Relaxed structures: SrSiO3

In SrSiO3, one Si atom in 6 (site 1 of 2) was replaced by B or In. All runs used one cell of 30 atoms, in which the atoms and the lattice relaxed.

B substituting for Si (site 1 of 2) in SrSiO3 (C2/c), 1 in 6, spin-polarized, relaxed in r2SCAN:
30
Lattice="6.2174 -3.5769 0.0049 6.2174 3.5769 0.0049 -4.0269 0 9.8899" pbc="T T T"
Sr 5.13 -1.877 0.04
Sr 3.089 1.781 0.064
Sr 7.322 1.858 0.059
O 7.351 -0.634 1.014
O 3.006 -0.649 1.135
O 5.19 3.098 1.345
Si 6.721 -0.271 2.435
O 5.211 -0.985 2.477
Si 3.701 -0.271 2.52
O 3.985 1.357 2.494
O 6.436 1.357 2.46
B 5.211 2.226 2.477
O 5.231 3.098 3.61
O 7.415 -0.649 3.819
O 3.071 -0.634 3.941
Sr 5.291 -1.877 4.915
Sr 7.333 1.781 4.891
Sr 3.1 1.858 4.895
O 3.193 -3.107 6.015
O 5.356 0.688 5.958
O 0.974 0.669 6.063
Si 3.197 -2.363 7.422
O 1.872 -1.347 7.442
O 4.523 -1.347 7.402
Si 4.745 0.311 7.382
O 3.197 0.944 7.422
Si 1.649 0.311 7.463
O 3.202 -3.107 8.829
O 5.421 0.669 8.781
O 1.038 0.688 8.886

B substituting for Si (site 1 of 2) in SrSiO3 (C2/c), 1 in 6, spin-polarized, relaxed in PBEsol:
30
Lattice="6.1983 -3.5614 0.0028 6.1983 3.5614 0.0028 -4.0178 0 9.8589" pbc="T T T"
Sr 5.12 -1.872 0.039
Sr 3.08 1.775 0.062
Sr 7.297 1.846 0.058
O 7.334 -0.633 0.996
O 2.993 -0.647 1.112
O 5.173 3.085 1.318
Si 6.705 -0.273 2.426
O 5.194 -1.003 2.468
Si 3.683 -0.273 2.509
O 3.964 1.362 2.484
O 6.423 1.362 2.451
B 5.194 2.233 2.468
O 5.214 3.085 3.617
O 7.395 -0.647 3.823
O 3.054 -0.633 3.939
Sr 5.268 -1.872 4.896
Sr 3.09 1.846 4.877
Sr 7.307 1.775 4.873
O 5.345 0.691 5.924
O 3.18 -3.101 5.978
O 0.965 0.669 6.025
Si 3.185 -2.362 7.397
O 1.847 -1.351 7.418
O 4.523 -1.351 7.376
Si 1.633 0.316 7.437
Si 4.736 0.316 7.357
O 3.185 0.959 7.397
O 3.19 -3.101 8.816
O 5.405 0.669 8.769
O 1.025 0.691 8.87

In substituting for Si (site 1 of 2) in SrSiO3 (C2/c), 1 in 6, spin-polarized, relaxed in r2SCAN:
30
Lattice="6.2234 -3.5809 -0.0074 6.2234 3.5809 -0.0074 -4.0508 0 10.3345" pbc="T T T"
O 5.185 3.094 0.667
O 7.345 -0.74 1.09
O 3.023 -0.757 1.197
Si 6.796 -0.292 2.536
O 5.211 -0.856 2.576
Si 3.625 -0.292 2.617
O 3.617 1.351 2.591
O 6.805 1.351 2.562
In 5.211 2.698 2.576
O 7.398 -0.757 3.956
O 3.076 -0.74 4.063
O 5.237 3.094 4.485
Sr 5.311 -1.771 5.219
Sr 7.336 1.75 5.167
Sr 3.091 1.835 5.181
O 3.116 -3.123 6.335
O 5.369 0.622 6.29
O 0.998 0.696 6.372
Si 3.185 -2.386 7.743
O 4.508 -1.362 7.723
Si 4.729 0.295 7.717
O 3.185 0.931 7.743
O 1.862 -1.362 7.764
Si 1.642 0.295 7.77
O 5.372 0.696 9.115
O 3.255 -3.123 9.152
O 1.002 0.622 9.197
Sr 1.06 -1.771 10.268
Sr -0.966 1.75 10.32
Sr 3.28 1.835 10.306

In substituting for Si (site 1 of 2) in SrSiO3 (C2/c), 1 in 6, spin-polarized, relaxed in PBEsol:
30
Lattice="6.1977 -3.575 -0.0087 6.1977 3.575 -0.0087 -4.0363 0 10.2938" pbc="T T T"
O 5.159 3.092 0.648
O 7.32 -0.746 1.07
O 3.006 -0.754 1.171
Si 6.775 -0.29 2.525
O 6.792 1.355 2.545
O 5.189 -0.879 2.565
Si 3.602 -0.29 2.605
O 3.585 1.355 2.585
In 5.189 2.711 2.565
O 7.371 -0.754 3.958
O 3.057 -0.746 4.06
O 5.218 3.092 4.481
Sr 7.296 1.751 5.136
Sr 5.287 -1.775 5.186
Sr 3.089 1.836 5.154
O 5.352 0.622 6.25
O 3.094 -3.123 6.294
O 0.991 0.698 6.326
Si 3.17 -2.389 7.712
O 1.836 -1.369 7.734
O 4.505 -1.369 7.689
Si 1.625 0.297 7.738
Si 4.716 0.297 7.685
O 3.17 0.947 7.712
O 3.246 -3.123 9.13
O 5.35 0.698 9.097
O 0.988 0.622 9.173
Sr 1.054 -1.775 10.238
Sr -0.955 1.751 10.288
Sr 3.252 1.836 10.269
